Relaxed structures: K2MnSe2

In K2MnSe2, one Mn atom in 6 was replaced by Cu or Zn. All runs used one cell of 30 atoms, in which the atoms and the lattice relaxed.

K2MnSe2 (Ibam), spin-polarized, not the ground state, relaxed in r2SCAN+rVV10:
{"group": "Ibam", "cell": {"a": 7.019, "b": 13.152, "c": 6.474}, "sites": [["K", "8j", 0.1657, 0.1459, 0], ["Mn", "4b", 0, 0.5, 0.25], ["Se", "8j", 0.1989, 0.3937, 0]]}

Cu substituting for Mn in K2MnSe2 (Ibam), 1 in 6, spin-polarized, not the ground state, relaxed in r2SCAN:
{"group": "C2", "cell": {"a": 9.546, "b": 13.235, "c": 14.672, "beta": 103.36}, "sites": [["Cu", "2a", 0, 0.7496, 0], ["K", "4c", 0.0259, 0.604, 0.6412], ["K", "4c", 0.0295, 0.3953, 0.137], ["K", "4c", 0.1371, 0.104, 0.696], ["K", "4c", 0.1402, 0.8948, 0.1896], ["K", "4c", 0.1938, 0.8956, 0.4713], ["K", "4c", 0.1967, 0.1064, 0.9709], ["Mn", "2b", 0, 0.2497, 0.5], ["Mn", "4c", 0.1579, 0.7499, 0.8403], ["Mn", "4c", 0.1704, 0.2503, 0.3314], ["Se", "4c", 0.0464, 0.3551, 0.6501], ["Se", "4c", 0.0519, 0.6447, 0.1453], ["Se", "4c", 0.1145, 0.8547, 0.6879], ["Se", "4c", 0.1251, 0.1456, 0.182], ["Se", "4c", 0.2088, 0.8556, 0.9843], ["Se", "4c", 0.2162, 0.1444, 0.4818]]}

Cu substituting for Mn in K2MnSe2 (Ibam), 1 in 6, spin-polarized, not the ground state, relaxed in PBEsol:
{"group": "C2", "cell": {"a": 9.42, "b": 13.108, "c": 14.458, "beta": 103.27}, "sites": [["Cu", "2a", 0, 0.7498, 0], ["K", "4c", 0.0275, 0.6041, 0.642], ["K", "4c", 0.0305, 0.3951, 0.1372], ["K", "4c", 0.1367, 0.1041, 0.6958], ["K", "4c", 0.1382, 0.8944, 0.1878], ["K", "4c", 0.1946, 0.895, 0.4716], ["K", "4c", 0.1994, 0.1072, 0.9715], ["Mn", "2b", 0, 0.2494, 0.5], ["Mn", "4c", 0.158, 0.7501, 0.8404], ["Mn", "4c", 0.1701, 0.2502, 0.3315], ["Se", "4c", 0.0455, 0.3544, 0.6494], ["Se", "4c", 0.0494, 0.6451, 0.1461], ["Se", "4c", 0.1163, 0.8539, 0.688], ["Se", "4c", 0.1261, 0.1462, 0.1831], ["Se", "4c", 0.2094, 0.8558, 0.9823], ["Se", "4c", 0.2149, 0.1446, 0.4812]]}

Cu substituting for Mn in K2MnSe2 (Ibam), 1 in 6, spin-polarized, not the ground state, relaxed in r2SCAN+rVV10:
{"group": "C2", "cell": {"a": 9.464, "b": 13.149, "c": 14.557, "beta": 103.49}, "sites": [["Cu", "2a", 0, 0.7497, 0], ["K", "4c", 0.0259, 0.6039, 0.6413], ["K", "4c", 0.0294, 0.3954, 0.1368], ["K", "4c", 0.1371, 0.1039, 0.696], ["K", "4c", 0.1404, 0.8949, 0.19], ["K", "4c", 0.1938, 0.8957, 0.4716], ["K", "4c", 0.1964, 0.1063, 0.9708], ["Mn", "2b", 0, 0.2497, 0.5], ["Mn", "4c", 0.1579, 0.75, 0.8405], ["Mn", "4c", 0.1702, 0.2502, 0.3314], ["Se", "4c", 0.0475, 0.3559, 0.6506], ["Se", "4c", 0.0527, 0.6439, 0.1456], ["Se", "4c", 0.1138, 0.8555, 0.6875], ["Se", "4c", 0.1242, 0.1448, 0.1815], ["Se", "4c", 0.2096, 0.8564, 0.9848], ["Se", "4c", 0.2172, 0.1436, 0.4823]]}

Zn substituting for Mn in K2MnSe2 (Ibam), 1 in 6, spin-polarized, not the ground state, relaxed in r2SCAN:
{"group": "C2", "cell": {"a": 9.595, "b": 13.231, "c": 14.789, "beta": 104.1}, "sites": [["K", "4c", 0.0273, 0.3947, 0.138], ["K", "4c", 0.0278, 0.6044, 0.6395], ["K", "4c", 0.1376, 0.8952, 0.192], ["K", "4c", 0.1394, 0.1047, 0.6956], ["K", "4c", 0.1933, 0.8964, 0.4715], ["K", "4c", 0.1961, 0.1046, 0.9721], ["Mn", "2b", 0, 0.2506, 0.5], ["Mn", "4c", 0.1649, 0.7497, 0.8352], ["Mn", "4c", 0.1672, 0.2503, 0.333], ["Se", "4c", 0.0481, 0.6444, 0.1452], ["Se", "4c", 0.0487, 0.3559, 0.6499], ["Se", "4c", 0.118, 0.8559, 0.6855], ["Se", "4c", 0.119, 0.1446, 0.1835], ["Se", "4c", 0.2101, 0.8543, 0.9839], ["Se", "4c", 0.2158, 0.145, 0.4829], ["Zn", "2a", 0, 0.7493, 0]]}

Zn substituting for Mn in K2MnSe2 (Ibam), 1 in 6, spin-polarized, not the ground state, relaxed in PBEsol:
{"group": "C2", "cell": {"a": 9.475, "b": 13.106, "c": 14.583, "beta": 103.87}, "sites": [["K", "4c", 0.0288, 0.605, 0.6399], ["K", "4c", 0.0291, 0.3941, 0.139], ["K", "4c", 0.1374, 0.1049, 0.6946], ["K", "4c", 0.1376, 0.895, 0.1923], ["K", "4c", 0.1945, 0.8957, 0.4723], ["K", "4c", 0.1961, 0.1053, 0.9723], ["Mn", "2b", 0, 0.2506, 0.5], ["Mn", "4c", 0.1642, 0.7497, 0.8355], ["Mn", "4c", 0.1675, 0.2502, 0.333], ["Se", "4c", 0.0473, 0.3556, 0.6492], ["Se", "4c", 0.0478, 0.6443, 0.146], ["Se", "4c", 0.1188, 0.8554, 0.686], ["Se", "4c", 0.1207, 0.1449, 0.1841], ["Se", "4c", 0.2109, 0.8547, 0.9832], ["Se", "4c", 0.2146, 0.1451, 0.4823], ["Zn", "2a", 0, 0.7495, 0]]}

Zn substituting for Mn in K2MnSe2 (Ibam), 1 in 6, spin-polarized, not the ground state, relaxed in r2SCAN+rVV10:
{"group": "C2", "cell": {"a": 9.512, "b": 13.146, "c": 14.671, "beta": 104.21}, "sites": [["K", "4c", 0.0275, 0.3948, 0.1379], ["K", "4c", 0.0278, 0.6043, 0.6397], ["K", "4c", 0.1376, 0.8953, 0.1921], ["K", "4c", 0.1395, 0.1046, 0.6955], ["K", "4c", 0.1934, 0.8965, 0.4716], ["K", "4c", 0.1961, 0.1044, 0.9721], ["Mn", "2b", 0, 0.2506, 0.5], ["Mn", "4c", 0.1649, 0.7497, 0.8353], ["Mn", "4c", 0.1672, 0.2503, 0.3329], ["Se", "4c", 0.049, 0.6436, 0.1456], ["Se", "4c", 0.0497, 0.3567, 0.6503], ["Se", "4c", 0.1172, 0.8567, 0.6851], ["Se", "4c", 0.1181, 0.1437, 0.1831], ["Se", "4c", 0.2111, 0.8551, 0.9844], ["Se", "4c", 0.2167, 0.1442, 0.4833], ["Zn", "2a", 0, 0.7494, 0]]}
